Relaxed structures: FeS

In FeS, every S atom was replaced by O, Se or Te. Each began in the structure of FeS, and the atoms and the lattice relaxed within its symmetry.

FeO (P63/mmc), spin-polarized, not the ground state, unstable to distortion according to a learned potential, relaxed in PBE (VASP):
{"group": "P6_3/mmc", "cell": {"a": 2.903, "c": 5.444}, "sites": [["Fe", "2a", 0, 0, 0], ["O", "2c", "1/3", "2/3", 0.25]]}

FeSe (P63/mmc), held on the lattice of FeS, spin-polarized, relaxed in PBE (VASP):
{"group": "P6_3/mmc", "cell": {"a": 3.333, "c": 5.098}, "sites": [["Fe", "2a", 0, 0, 0], ["Se", "2c", "1/3", "2/3", 0.25]]}
